Relaxed structures from a DFT study of interstitial Cl in Ga2O3 (R-3c)

They can include metastable forms and reference structures, such as a clean host or a free molecule. Learned potentials proposed many of the starting structures, and made any amorphous part.

A periodic cell (ClGa32O48, charge -1), relaxed in r2SCAN:
81
Lattice="-4.9855 -8.6352 0 -9.971 0 0 -4.9855 -2.8784 -8.9624" pbc="T T T"
Ga -12.449 -4.325 -8.666
Ga -14.966 -8.641 -8.649
Ga -9.961 -8.625 -8.59
Ga -7.355 -4.294 -8.418
O -6.499 -6.026 -8.051
O -11.76 -11.107 -8.037
O -14.163 -7.054 -7.87
O -14.193 -4.441 -7.874
O -8.984 -10.085 -7.772
O -14.044 -10.041 -7.804
O -16.696 -8.827 -7.832
O -11.706 -8.653 -7.831
O -9.212 -7.056 -7.795
O -11.441 -5.719 -7.836
O -9.173 -4.418 -7.768
O -11.735 -2.776 -7.797
Ga -5.084 -2.855 -7.072
Ga -7.485 -7.282 -6.997
Ga -12.45 -7.131 -6.998
Ga -9.996 -2.842 -7.002
Ga -15.009 -5.805 -6.625
O -6.39 -4.174 -6.57
Ga -12.49 -9.994 -6.531
Ga -17.502 -10.136 -6.371
Ga -9.975 -5.752 -6.391
O -15.969 -7.296 -5.668
O -10.764 -10.252 -5.592
O -15.77 -10.217 -5.567
O -13.239 -8.486 -5.591
O -8.265 -8.547 -5.57
O -10.942 -7.205 -5.593
O -13.172 -5.878 -5.64
O -8.24 -5.929 -5.556
O -10.721 -4.184 -5.563
O -8.526 -2.749 -5.607
O -13.529 -2.953 -5.531
Ga -7.575 -4.221 -5.012
Ga -10.003 -8.65 -4.769
Ga -14.968 -8.649 -4.772
Ga -12.439 -4.332 -4.683
Cl -5.471 -5.003 -4.555
Ga -12.461 -7.194 -4.194
Ga -9.975 -2.846 -4.163
Ga -7.499 -7.213 -4.118
Ga -4.9 -2.795 -4.031
O -11.485 -8.648 -3.368
O -9.268 -7.323 -3.37
O -11.688 -5.645 -3.371
O -8.933 -4.316 -3.421
O -6.704 -2.99 -3.369
O -6.461 -8.654 -3.341
O -14.164 -7.315 -3.319
O -11.64 -2.947 -3.3
O -9.192 -1.293 -3.339
O -4.19 -1.249 -3.32
O -3.806 -4.173 -3.101
O -6.882 -5.988 -2.832
Ga -9.961 -5.743 -2.558
Ga -7.456 -1.443 -2.53
Ga -4.935 -5.769 -2.39
Ga -2.463 -1.406 -2.421
Ga -7.459 -4.35 -1.978
Ga -14.912 -8.629 -1.94
Ga -9.969 -8.599 -1.93
Ga -12.425 -4.252 -1.812
O -8.235 -8.698 -1.174
O -10.673 -4.461 -1.187
O -13.182 -8.776 -1.1
O -10.75 -7.07 -1.115
O -5.713 -4.411 -1.091
O -8.203 -2.762 -1.143
O -10.914 -1.394 -1.054
O -5.935 -1.426 -1.104
O -5.581 -7.081 -1.005
O -13.394 -5.73 -1.022
O -8.539 -5.703 -1.035
O -3.205 -2.659 -1.026
Ga -7.437 -7.13 -0.482
Ga -9.941 -2.891 -0.373
Ga -12.449 -7.208 -0.256
Ga -4.934 -2.842 -0.262

A periodic cell (ClGa32O48, charge +1), relaxed in r2SCAN:
81
Lattice="-4.9855 -8.6352 0 -9.971 0 0 -4.9855 -2.8784 -8.9624" pbc="T T T"
Ga -14.969 -8.679 -8.658
Ga -9.976 -8.716 -8.703
Ga -12.521 -4.298 -8.666
Ga -7.503 -4.339 -8.639
O -11.655 -5.866 -7.961
O -11.725 -8.803 -7.87
O -9.081 -7.197 -7.933
O -9.306 -4.507 -7.945
O -13.984 -10.112 -7.828
O -8.993 -10.104 -7.832
O -16.682 -8.822 -7.826
O -14.276 -7.091 -7.841
O -6.524 -5.767 -7.807
O -14.223 -4.458 -7.806
O -11.715 -2.774 -7.83
O -6.745 -2.782 -7.809
Ga -12.616 -7.311 -7.015
Ga -7.39 -7.271 -6.978
Ga -10.198 -6.188 -6.971
Ga -9.973 -2.905 -7.023
Ga -4.995 -2.884 -6.997
Ga -17.442 -10.099 -6.399
Ga -12.463 -10.103 -6.413
Ga -14.972 -5.749 -6.405
O -11.039 -7.38 -5.731
O -15.702 -10.185 -5.572
O -10.731 -10.225 -5.59
O -13.254 -8.549 -5.603
O -8.223 -8.515 -5.583
O -15.889 -7.221 -5.587
O -13.228 -5.91 -5.59
O -5.697 -4.179 -5.558
O -10.937 -4.014 -5.562
O -13.461 -2.863 -5.571
O -7.922 -5.962 -5.451
O -8.449 -2.869 -5.542
Cl -9.559 -5.191 -5.271
Ga -14.946 -8.628 -4.756
Ga -9.966 -8.65 -4.788
Ga -12.574 -4.326 -4.703
Ga -7.34 -4.211 -4.636
Ga -12.464 -7.2 -4.198
Ga -4.95 -2.821 -4.176
Ga -7.425 -7.213 -4.075
Ga -9.992 -2.768 -4.097
O -11.473 -8.612 -3.377
O -14.193 -7.316 -3.356
O -11.698 -5.624 -3.365
O -6.475 -8.642 -3.32
O -9.21 -7.286 -3.349
O -6.706 -5.598 -3.264
O -4.011 -4.293 -3.328
O -11.71 -2.988 -3.3
O -6.658 -2.96 -3.3
O -9.2 -1.252 -3.322
O -4.214 -1.273 -3.341
O -8.962 -4.179 -3.175
Ga -4.963 -5.765 -2.529
Ga -9.963 -5.717 -2.479
Ga -7.475 -1.401 -2.525
Ga -2.483 -1.429 -2.498
Ga -9.962 -8.584 -1.966
Ga -14.953 -8.635 -1.91
Ga -12.446 -4.339 -1.925
Ga -7.486 -4.304 -1.84
O -5.996 -1.379 -1.154
O -13.223 -8.754 -1.103
O -8.242 -8.77 -1.111
O -10.733 -7.062 -1.111
O -5.752 -7.079 -1.108
O -13.438 -5.786 -1.14
O -8.466 -5.765 -1.073
O -10.748 -4.46 -1.08
O -5.718 -4.44 -1.102
O -3.223 -2.751 -1.14
O -8.249 -2.712 -1.087
O -10.955 -1.435 -1.082
Ga -4.98 -2.804 -0.558
Ga -12.46 -7.205 -0.278
Ga -7.488 -7.223 -0.27
Ga -9.993 -2.883 -0.273

A periodic cell (ClGa32O48, charge +3), relaxed in r2SCAN:
81
Lattice="-4.9855 -8.6352 0 -9.971 0 0 -4.9855 -2.8784 -8.9624" pbc="T T T"
Ga -7.476 -4.321 -8.881
Ga -14.995 -8.666 -8.638
Ga -9.926 -8.654 -8.639
Ga -12.471 -4.273 -8.638
O -11.751 -8.65 -7.931
O -14.083 -7.086 -7.926
O -11.557 -5.852 -7.929
O -13.952 -10.075 -7.842
O -8.969 -10.076 -7.843
O -16.704 -8.784 -7.842
O -9.229 -7.046 -7.842
O -6.569 -5.666 -7.756
O -14.211 -4.47 -7.841
O -9.092 -4.429 -7.752
O -6.767 -2.858 -7.755
O -11.719 -2.732 -7.842
Ga -7.486 -7.245 -7.049
Ga -10.009 -2.851 -7.047
Ga -4.942 -2.864 -7.048
Ga -12.464 -7.197 -6.798
Ga -17.45 -10.077 -6.42
Ga -12.488 -10.026 -6.408
Ga -14.901 -5.763 -6.409
Ga -10.005 -5.806 -6.411
Ga -7.482 -4.32 -6.162
O -10.726 -10.17 -5.69
O -15.906 -7.218 -5.691
O -10.76 -4.211 -5.69
O -15.708 -10.191 -5.617
O -13.218 -8.504 -5.555
O -8.253 -8.514 -5.619
O -10.958 -7.199 -5.553
O -13.216 -5.895 -5.554
O -8.251 -5.922 -5.632
O -5.709 -4.189 -5.632
O -13.432 -2.895 -5.619
O -8.48 -2.851 -5.63
Ga -9.983 -8.653 -4.761
Ga -14.965 -8.617 -4.761
Ga -12.444 -4.323 -4.76
Ga -7.512 -7.253 -4.269
Ga -4.921 -2.882 -4.268
Ga -10.003 -2.822 -4.265
Ga -12.463 -7.198 -4.068
O -6.495 -8.634 -3.396
O -9.206 -7.312 -3.359
O -6.576 -5.868 -3.371
Cl -7.479 -4.323 -3.361
O -4.018 -4.318 -3.359
O -11.709 -3.014 -3.395
O -6.59 -2.772 -3.368
O -9.212 -1.32 -3.359
O -4.236 -1.306 -3.397
O -11.476 -8.641 -3.322
O -14.202 -7.332 -3.322
O -11.711 -5.622 -3.322
O -9.27 -4.307 -3.347
Ga -2.495 -1.442 -2.648
Ga -10.003 -5.813 -2.456
Ga -4.922 -5.758 -2.457
Ga -7.515 -1.387 -2.456
Ga -9.976 -8.656 -1.957
Ga -14.971 -8.62 -1.957
Ga -12.443 -4.315 -1.957
O -8.23 -8.775 -1.164
O -3.246 -2.747 -1.163
O -10.957 -1.442 -1.164
O -13.237 -8.765 -1.103
O -10.723 -7.087 -1.104
O -8.479 -5.789 -1.091
O -13.434 -5.747 -1.105
O -5.705 -4.452 -1.093
O -8.247 -2.722 -1.091
O -5.744 -7.106 -1.03
O -10.758 -4.433 -1.031
O -5.936 -1.425 -1.034
Ga -7.476 -4.322 -0.558
Ga -12.464 -7.199 -0.304
Ga -7.505 -7.249 -0.314
Ga -4.93 -2.876 -0.314
Ga -9.998 -2.836 -0.314

A periodic cell (ClGa32O48, charge +5), relaxed in r2SCAN:
81
Lattice="-4.9855 -8.6352 0 -9.971 0 0 -4.9855 -2.8784 -8.9624" pbc="T T T"
Ga -14.977 -8.667 -8.601
Ga -9.935 -8.638 -8.6
Ga -12.479 -4.288 -8.598
O -11.749 -8.667 -7.896
O -14.099 -7.079 -7.896
O -11.542 -5.839 -7.891
O -13.938 -10.086 -7.826
O -8.979 -10.07 -7.838
O -16.694 -8.776 -7.837
O -9.227 -7.029 -7.823
O -6.597 -5.663 -7.785
O -14.226 -4.476 -7.823
O -9.079 -4.408 -7.786
O -6.755 -2.88 -7.786
O -11.718 -2.742 -7.836
Ga -7.484 -7.241 -7.065
Ga -10.007 -2.856 -7.065
Ga -4.946 -2.862 -7.066
Ga -12.466 -7.199 -6.774
Ga -17.45 -10.077 -6.428
Ga -12.503 -10.016 -6.395
Ga -14.884 -5.755 -6.393
Ga -10.009 -5.826 -6.391
Ga -7.481 -4.321 -6.436
O -15.698 -10.175 -5.634
O -10.754 -10.235 -5.628
O -8.273 -8.514 -5.634
O -15.947 -7.16 -5.628
O -8.253 -5.872 -5.619
O -10.692 -4.202 -5.627
O -5.752 -4.215 -5.62
O -13.422 -2.911 -5.633
O -8.436 -2.876 -5.62
O -13.23 -8.494 -5.538
O -10.965 -7.216 -5.534
O -13.201 -5.892 -5.537
Ga -10.007 -8.677 -4.767
Ga -14.974 -8.589 -4.77
Ga -12.414 -4.332 -4.766
Ga -7.554 -7.274 -4.309
Ga -4.88 -2.906 -4.308
Ga -10 -2.778 -4.307
Ga -12.463 -7.197 -4.04
Cl -7.476 -4.319 -3.827
O -6.503 -8.595 -3.414
O -9.209 -7.304 -3.363
O -4.027 -4.326 -3.364
O -11.669 -3.024 -3.41
O -9.199 -1.325 -3.362
O -4.263 -1.335 -3.411
O -11.5 -8.689 -3.314
O -14.235 -7.287 -3.313
O -11.655 -5.615 -3.311
O -6.857 -5.574 -3.227
O -8.875 -4.226 -3.226
O -6.699 -3.151 -3.23
Ga -2.493 -1.44 -2.71
Ga -9.982 -5.857 -2.394
Ga -4.893 -5.722 -2.393
Ga -7.559 -1.378 -2.392
Ga -10 -8.681 -1.951
Ga -14.982 -8.593 -1.952
Ga -12.41 -4.319 -1.949
O -8.235 -8.766 -1.204
O -3.252 -2.755 -1.201
O -10.948 -1.443 -1.201
O -13.261 -8.76 -1.077
O -10.717 -7.109 -1.079
O -5.774 -7.056 -1.09
O -8.483 -5.784 -1.055
O -13.416 -5.728 -1.078
O -5.71 -4.46 -1.055
O -10.696 -4.431 -1.09
O -8.241 -2.721 -1.053
O -5.965 -1.476 -1.09
Ga -7.478 -4.323 -0.494
Ga -7.512 -7.255 -0.303
Ga -12.465 -7.199 -0.295
Ga -4.922 -2.881 -0.302
Ga -10.001 -2.826 -0.301
Ga -2.492 -1.441 -0.027

A periodic cell (ClGa32O48, atomic moments summing to 0.9 μB), relaxed in r2SCAN:
81
Lattice="-4.9855 -8.6352 0 -9.971 0 0 -4.9855 -2.8784 -8.9624" pbc="T T T"
Ga -14.965 -8.676 -8.672
Ga -9.945 -8.626 -8.62
Ga -12.452 -4.327 -8.65
Ga -7.416 -4.311 -8.552
O -6.723 -2.586 -8.003
O -14.08 -7.127 -7.935
O -6.442 -5.901 -7.938
O -13.993 -10.068 -7.823
O -8.979 -10.08 -7.792
O -16.691 -8.801 -7.841
O -11.677 -8.742 -7.823
O -9.191 -7.055 -7.8
O -11.434 -5.735 -7.839
O -14.206 -4.47 -7.828
O -9.172 -4.422 -7.773
O -11.724 -2.768 -7.804
Ga -12.362 -7.201 -7.003
Ga -7.47 -7.244 -6.992
Ga -5.015 -2.858 -7.042
Ga -9.989 -2.849 -6.991
Ga -14.848 -5.995 -6.671
Ga -17.482 -10.095 -6.382
Ga -12.468 -10.053 -6.445
Ga -9.95 -5.744 -6.392
O -6.518 -3.928 -6.361
O -15.929 -7.319 -5.685
O -13.098 -5.938 -5.657
O -15.773 -10.204 -5.568
O -10.723 -10.223 -5.564
O -13.215 -8.509 -5.585
O -8.243 -8.518 -5.569
O -10.906 -7.207 -5.591
O -10.725 -4.187 -5.571
O -8.582 -2.742 -5.553
O -8.227 -5.904 -5.529
O -13.496 -2.92 -5.546
Cl -5.385 -4.907 -4.87
Ga -14.953 -8.656 -4.763
Ga -9.971 -8.624 -4.757
Ga -7.67 -4.214 -4.803
Ga -12.442 -4.341 -4.729
Ga -12.459 -7.204 -4.189
Ga -10.032 -2.823 -4.155
Ga -7.489 -7.195 -4.132
Ga -4.924 -2.766 -4.04
O -11.484 -8.643 -3.352
O -11.716 -5.631 -3.356
O -9.013 -4.277 -3.353
O -6.724 -3.016 -3.378
O -6.479 -8.624 -3.337
O -14.188 -7.292 -3.344
O -9.244 -7.317 -3.346
O -11.706 -2.969 -3.313
O -9.215 -1.281 -3.326
O -4.192 -1.243 -3.308
O -6.83 -5.776 -3.057
O -3.915 -4.213 -3.123
Ga -9.982 -5.75 -2.546
Ga -7.471 -1.437 -2.525
Ga -2.466 -1.403 -2.455
Ga -4.977 -5.757 -2.429
Ga -14.931 -8.607 -1.94
Ga -9.969 -8.612 -1.916
Ga -12.459 -4.293 -1.853
Ga -7.467 -4.345 -1.913
O -13.207 -8.776 -1.09
O -8.237 -8.74 -1.127
O -10.749 -7.072 -1.111
O -5.675 -7.061 -1.063
O -8.508 -5.75 -1.085
O -10.708 -4.464 -1.148
O -5.732 -4.424 -1.061
O -8.213 -2.75 -1.129
O -10.926 -1.407 -1.094
O -5.949 -1.438 -1.111
O -13.423 -5.758 -1.043
O -3.207 -2.696 -1.028
Ga -7.475 -7.165 -0.364
Ga -9.963 -2.88 -0.392
Ga -12.458 -7.214 -0.258
Ga -4.951 -2.853 -0.257

A periodic cell (ClGa32O48, charge +2, atomic moments summing to 0.9 μB), relaxed in r2SCAN:
81
Lattice="-4.9855 -8.6352 0 -9.971 0 0 -4.9855 -2.8784 -8.9624" pbc="T T T"
Ga -7.478 -4.325 -8.83
Ga -14.991 -8.659 -8.644
Ga -9.927 -8.655 -8.615
Ga -12.459 -4.284 -8.649
O -11.749 -8.665 -7.934
O -14.12 -7.069 -7.911
O -11.526 -5.818 -7.913
O -14.2 -4.459 -7.864
O -11.706 -2.74 -7.852
O -13.962 -10.075 -7.843
O -8.938 -10.077 -7.846
O -16.694 -8.78 -7.826
O -9.212 -7.058 -7.82
O -9.129 -4.44 -7.774
O -6.765 -2.843 -7.765
O -6.567 -5.676 -7.736
Ga -4.944 -2.86 -7.073
Ga -7.475 -7.237 -7.026
Ga -9.999 -2.857 -7.038
Ga -12.46 -7.195 -6.868
Ga -17.441 -10.08 -6.419
Ga -12.478 -10.021 -6.423
Ga -14.891 -5.779 -6.446
Ga -10.013 -5.79 -6.422
Ga -7.464 -4.326 -5.994
O -10.695 -10.129 -5.756
O -10.755 -4.206 -5.666
O -5.661 -4.169 -5.681
O -8.496 -2.849 -5.657
O -15.706 -10.208 -5.611
O -13.226 -8.497 -5.579
O -8.244 -8.512 -5.611
O -15.913 -7.194 -5.642
O -10.969 -7.191 -5.582
O -13.21 -5.889 -5.58
O -8.265 -5.926 -5.607
O -13.437 -2.883 -5.612
Ga -14.969 -8.632 -4.759
Ga -9.998 -8.637 -4.773
Ga -12.452 -4.314 -4.763
Ga -4.945 -2.846 -4.258
Ga -7.52 -7.287 -4.234
Ga -9.982 -2.852 -4.222
Ga -12.475 -7.186 -4.104
O -6.733 -2.576 -3.634
O -6.495 -8.687 -3.392
O -9.238 -7.333 -3.371
Cl -7.079 -4.325 -3.371
O -4.067 -4.32 -3.362
O -11.739 -3.023 -3.389
O -9.239 -1.297 -3.356
O -4.239 -1.294 -3.397
O -11.481 -8.593 -3.333
O -14.205 -7.341 -3.331
O -11.736 -5.616 -3.331
O -9.29 -4.247 -3.239
O -6.725 -6.068 -3.101
Ga -2.508 -1.458 -2.625
Ga -9.983 -5.794 -2.515
Ga -4.941 -5.797 -2.467
Ga -7.52 -1.364 -2.489
Ga -14.98 -8.641 -1.953
Ga -9.988 -8.645 -1.961
Ga -12.453 -4.326 -1.954
O -8.238 -8.781 -1.154
O -13.228 -8.77 -1.111
O -10.726 -7.07 -1.115
O -13.439 -5.76 -1.112
O -8.505 -5.809 -1.067
O -3.249 -2.752 -1.145
O -8.241 -2.707 -1.089
O -10.967 -1.456 -1.142
O -5.942 -1.446 -1.081
O -5.71 -7.148 -0.977
O -5.662 -4.467 -1.045
O -10.78 -4.435 -1.015
Ga -7.471 -4.335 -0.784
Ga -7.489 -7.261 -0.297
Ga -12.458 -7.2 -0.31
Ga -10.002 -2.852 -0.312
Ga -4.928 -2.859 -0.273

A periodic cell (ClGa32O48, charge +4, atomic moments summing to 0.9 μB), relaxed in r2SCAN:
81
Lattice="-4.9855 -8.6352 0 -9.971 0 0 -4.9855 -2.8784 -8.9624" pbc="T T T"
Ga -7.477 -4.319 -8.912
Ga -14.987 -8.664 -8.627
Ga -9.932 -8.648 -8.627
Ga -12.472 -4.28 -8.626
O -11.75 -8.639 -7.921
O -14.075 -7.092 -7.919
O -11.568 -5.855 -7.919
O -13.946 -10.077 -7.841
O -8.975 -10.076 -7.85
O -16.7 -8.778 -7.847
O -9.233 -7.038 -7.843
O -6.573 -5.664 -7.767
O -14.216 -4.475 -7.841
O -9.087 -4.426 -7.761
O -6.767 -2.861 -7.766
O -11.717 -2.736 -7.847
Ga -7.485 -7.236 -7.066
Ga -10.003 -2.857 -7.063
Ga -4.952 -2.865 -7.066
Ga -12.468 -7.2 -6.754
Ga -17.451 -10.078 -6.429
Ga -12.498 -10.03 -6.403
Ga -14.901 -5.754 -6.403
Ga -9.999 -5.813 -6.406
Ga -7.484 -4.321 -6.245
O -10.737 -10.189 -5.677
O -15.919 -7.196 -5.67
O -10.739 -4.21 -5.676
O -15.704 -10.186 -5.632
O -8.261 -8.514 -5.634
O -8.244 -5.911 -5.633
O -5.727 -4.191 -5.629
O -13.43 -2.902 -5.633
O -8.469 -2.863 -5.625
O -13.221 -8.507 -5.537
O -10.957 -7.199 -5.537
O -13.22 -5.893 -5.538
Ga -9.989 -8.667 -4.769
Ga -14.976 -8.608 -4.771
Ga -12.43 -4.321 -4.77
Ga -7.535 -7.251 -4.302
Ga -4.912 -2.899 -4.302
Ga -9.987 -2.809 -4.297
Ga -12.464 -7.197 -4.042
O -6.502 -8.606 -3.408
O -9.204 -7.319 -3.36
O -6.628 -5.749 -3.394
O -9.154 -4.376 -3.425
O -4.017 -4.313 -3.361
O -11.678 -3.02 -3.407
O -6.649 -2.841 -3.395
O -9.214 -1.324 -3.359
O -4.249 -1.326 -3.408
O -11.483 -8.659 -3.317
O -14.221 -7.313 -3.316
O -11.691 -5.616 -3.316
Cl -7.481 -4.319 -3.159
Ga -2.491 -1.44 -2.682
Ga -10.004 -5.847 -2.428
Ga -4.895 -5.739 -2.429
Ga -7.535 -1.373 -2.432
Ga -9.978 -8.673 -1.957
Ga -14.98 -8.609 -1.956
Ga -12.425 -4.308 -1.956
O -8.231 -8.775 -1.181
O -3.243 -2.746 -1.181
O -10.958 -1.439 -1.181
O -13.247 -8.765 -1.096
O -10.718 -7.098 -1.095
O -5.758 -7.078 -1.062
O -8.467 -5.78 -1.087
O -13.424 -5.735 -1.094
O -10.724 -4.431 -1.064
O -5.722 -4.446 -1.091
O -8.249 -2.738 -1.09
O -5.948 -1.448 -1.058
Ga -7.479 -4.321 -0.418
Ga -7.511 -7.252 -0.313
Ga -12.464 -7.199 -0.3
Ga -4.923 -2.884 -0.317
Ga -10 -2.826 -0.313

A periodic cell (ClGa32O48, charge +2, atomic moments summing to 0.9 μB), relaxed in r2SCAN:
81
Lattice="-4.9855 -8.6352 0 -9.971 0 0 -4.9855 -2.8784 -8.9624" pbc="T T T"
Ga -14.963 -8.687 -8.73
Ga -9.998 -8.647 -8.685
Ga -12.426 -4.373 -8.671
Ga -7.512 -4.407 -8.616
O -9.082 -10.214 -7.952
O -14.233 -4.354 -7.956
O -13.967 -10.1 -7.859
O -16.701 -8.827 -7.863
O -11.72 -8.817 -7.872
O -9.231 -7.121 -7.861
O -11.471 -5.805 -7.874
O -9.237 -4.538 -7.854
O -11.705 -2.787 -7.869
O -6.585 -2.827 -7.938
O -14.226 -7.118 -7.843
O -6.492 -5.824 -7.83
Ga -7.516 -7.255 -7.068
Ga -12.441 -7.227 -7.079
Ga -9.952 -2.946 -7.095
Ga -4.972 -2.918 -6.798
Ga -17.448 -10.144 -6.48
Ga -12.421 -10.137 -6.491
Ga -14.972 -5.781 -6.456
Ga -9.976 -5.799 -6.436
O -8.401 -2.985 -5.76
O -15.691 -10.285 -5.706
O -8.247 -8.586 -5.657
O -13.135 -8.534 -5.694
O -16.004 -7.222 -5.663
O -13.209 -5.876 -5.724
O -10.74 -10.255 -5.577
O -10.944 -7.242 -5.627
O -8.237 -5.923 -5.634
O -10.738 -4.227 -5.63
O -5.712 -4.248 -5.582
O -13.427 -2.895 -5.58
Ga -14.91 -8.64 -5.404
Ga -9.962 -8.684 -4.782
Ga -12.47 -4.364 -4.788
Ga -7.465 -4.346 -4.787
Ga -7.566 -7.151 -4.254
Ga -9.964 -3.001 -4.276
Ga -12.378 -7.231 -4.231
Ga -4.975 -2.931 -4.083
O -14.157 -7.099 -3.652
O -8.868 -1.571 -3.62
O -11.48 -8.665 -3.359
O -9.268 -7.354 -3.401
O -6.723 -5.66 -3.381
O -11.7 -5.638 -3.403
O -8.98 -4.378 -3.406
O -3.978 -4.363 -3.357
O -11.68 -2.993 -3.371
O -6.696 -3.081 -3.344
O -4.254 -1.347 -3.338
Cl -15.223 -9.064 -3.224
O -6.895 -8.456 -3.097
Ga -9.976 -5.788 -2.582
Ga -5 -5.828 -2.53
Ga -7.409 -1.491 -2.492
Ga -2.574 -1.524 -2.446
Ga -9.97 -8.663 -1.96
Ga -12.481 -4.389 -1.972
Ga -7.476 -4.354 -1.975
O -8.48 -5.781 -1.159
O -13.198 -8.801 -1.122
O -10.713 -7.101 -1.147
O -5.763 -7.097 -1.095
O -13.453 -5.824 -1.133
O -10.749 -4.522 -1.149
O -5.746 -4.505 -1.137
O -8.245 -2.805 -1.105
O -3.26 -2.831 -1.122
O -5.966 -1.483 -1.125
O -8.313 -8.843 -1.008
O -11.002 -1.543 -1.029
Ga -14.959 -8.693 -0.505
Ga -7.544 -7.214 -0.361
Ga -12.415 -7.221 -0.343
Ga -9.982 -3.007 -0.321
Ga -4.996 -2.939 -0.32

A periodic cell (ClGa32O48, charge +1), relaxed in r2SCAN:
81
Lattice="-4.9855 -8.6352 0 -9.971 0 0 -4.9855 -2.8784 -8.9624" pbc="T T T"
Ga -7.142 -4.314 -8.926
Ga -14.949 -8.654 -8.654
Ga -9.966 -8.646 -8.643
Ga -12.443 -4.322 -8.645
O -9.604 -3.928 -8.325
O -6.384 -5.834 -7.899
O -6.664 -2.752 -7.904
O -9.012 -10.067 -7.815
O -13.962 -10.044 -7.772
O -16.681 -8.786 -7.822
O -11.698 -8.778 -7.819
O -14.162 -7.1 -7.841
O -9.224 -7.068 -7.805
O -11.434 -5.764 -7.793
O -14.183 -4.462 -7.835
O -11.816 -2.717 -7.792
Cl -8.552 -4.598 -7.229
Ga -12.478 -7.229 -7.008
Ga -7.448 -7.231 -7.015
Ga -4.975 -2.897 -7.004
Ga -10.14 -2.661 -6.91
Ga -17.545 -10.056 -6.398
Ga -12.462 -10.061 -6.386
Ga -14.941 -5.769 -6.427
Ga -10.099 -5.896 -6.239
O -10.731 -10.238 -5.587
O -13.239 -8.499 -5.581
O -8.264 -8.501 -5.573
O -15.94 -7.194 -5.603
O -13.202 -5.893 -5.599
O -10.725 -4.186 -5.596
O -5.781 -4.215 -5.606
O -13.47 -2.901 -5.57
O -15.807 -10.176 -5.526
O -11.002 -7.303 -5.544
O -8.236 -5.941 -5.464
O -8.476 -2.772 -5.454
Ga -14.956 -8.621 -4.77
Ga -12.469 -4.33 -4.755
Ga -9.975 -8.695 -4.712
Ga -7.475 -4.29 -4.671
Ga -4.99 -2.917 -4.179
Ga -12.47 -7.221 -4.147
Ga -7.462 -7.206 -4.136
Ga -9.955 -2.866 -4.105
O -6.465 -8.633 -3.37
O -14.194 -7.316 -3.35
O -11.691 -5.646 -3.359
O -11.708 -3.033 -3.352
O -4.233 -1.342 -3.351
O -11.474 -8.649 -3.334
O -9.21 -7.351 -3.329
O -6.707 -5.637 -3.315
O -8.993 -4.325 -3.312
O -3.996 -4.328 -3.332
O -6.7 -3.032 -3.326
O -9.19 -1.285 -3.344
Ga -2.479 -1.438 -2.641
Ga -9.967 -5.791 -2.507
Ga -4.967 -5.766 -2.51
Ga -7.463 -1.451 -2.529
Ga -14.903 -8.616 -1.958
Ga -9.933 -8.663 -1.9
Ga -7.462 -4.356 -1.915
Ga -12.446 -4.326 -1.926
O -8.105 -8.765 -1.203
O -10.8 -1.532 -1.24
O -5.993 -1.476 -1.167
O -13.201 -8.772 -1.1
O -10.703 -7.11 -1.073
O -5.712 -7.08 -1.113
O -13.423 -5.754 -1.095
O -8.447 -5.784 -1.096
O -10.707 -4.492 -1.121
O -5.73 -4.484 -1.096
O -8.174 -2.784 -1.095
O -3.228 -2.735 -1.086
Ga -12.466 -7.204 -0.275
Ga -7.449 -7.193 -0.28
Ga -9.865 -2.972 -0.297
Ga -5.011 -2.919 -0.339

A periodic cell (ClGa32O48, charge +1), relaxed in r2SCAN:
81
Lattice="-4.9855 -8.6352 0 -9.971 0 0 -4.9855 -2.8784 -8.9624" pbc="T T T"
Ga -10.011 -8.64 -8.68
Ga -12.493 -4.297 -8.7
Ga -7.505 -4.307 -8.688
Ga -14.965 -8.616 -8.55
O -11.739 -8.775 -7.853
O -9.22 -7.054 -7.896
O -11.514 -5.74 -7.904
O -6.498 -5.729 -7.871
O -9.259 -4.425 -7.892
O -6.758 -2.75 -7.863
O -11.73 -2.739 -7.867
O -14.013 -10.091 -7.835
O -9.026 -10.069 -7.835
O -16.716 -8.771 -7.846
O -14.23 -7.027 -7.806
O -14.203 -4.439 -7.85
Ga -12.491 -7.179 -7.06
Ga -7.48 -7.173 -7.079
Ga -5.015 -2.903 -7.057
Ga -10.013 -2.896 -7.01
Ga -9.952 -5.718 -6.571
Ga -12.534 -10.097 -6.474
Ga -17.457 -10.1 -6.447
Ga -14.952 -5.75 -6.421
O -10.998 -7.235 -5.8
O -8.133 -5.833 -5.757
O -10.812 -10.323 -5.659
O -15.727 -10.244 -5.622
O -13.228 -8.523 -5.61
O -8.214 -8.522 -5.615
O -15.89 -7.246 -5.644
O -13.224 -5.895 -5.574
O -10.742 -4.24 -5.604
O -5.733 -4.201 -5.616
O -13.467 -2.874 -5.594
O -8.494 -2.902 -5.603
Ga -9.988 -8.876 -4.983
Ga -14.929 -8.708 -4.791
Ga -12.483 -4.314 -4.762
Ga -7.472 -4.311 -4.811
Ga -7.257 -7.203 -4.264
Ga -12.551 -7.196 -4.157
Cl -9.808 -6.858 -4.161
Ga -9.995 -2.898 -4.187
Ga -5.016 -2.917 -4.184
O -11.522 -8.65 -3.391
O -6.469 -8.679 -3.393
O -14.256 -7.328 -3.358
O -6.706 -5.587 -3.413
O -4.056 -4.3 -3.351
O -11.734 -2.996 -3.371
O -6.756 -3.005 -3.379
O -9.234 -1.324 -3.376
O -4.272 -1.252 -3.404
O -11.836 -5.575 -3.271
O -9.033 -4.314 -3.305
O -8.739 -7.206 -2.91
Ga -7.516 -1.436 -2.559
Ga -2.516 -1.425 -2.557
Ga -5.016 -5.751 -2.528
Ga -10.086 -5.536 -2.269
Ga -14.983 -8.63 -1.951
Ga -7.504 -4.291 -1.954
Ga -10.012 -8.662 -1.914
Ga -12.569 -4.287 -1.944
O -3.308 -2.716 -1.157
O -6.013 -1.441 -1.152
O -8.266 -8.783 -1.102
O -13.246 -8.743 -1.134
O -5.798 -7.06 -1.148
O -10.741 -7.043 -1.144
O -13.503 -5.753 -1.103
O -5.781 -4.45 -1.14
O -8.277 -2.726 -1.133
O -10.982 -1.423 -1.138
O -8.504 -5.636 -0.982
O -10.851 -4.38 -1.02
Ga -5.037 -2.879 -0.351
Ga -12.493 -7.178 -0.311
Ga -7.52 -7.179 -0.317
Ga -9.997 -2.826 -0.281
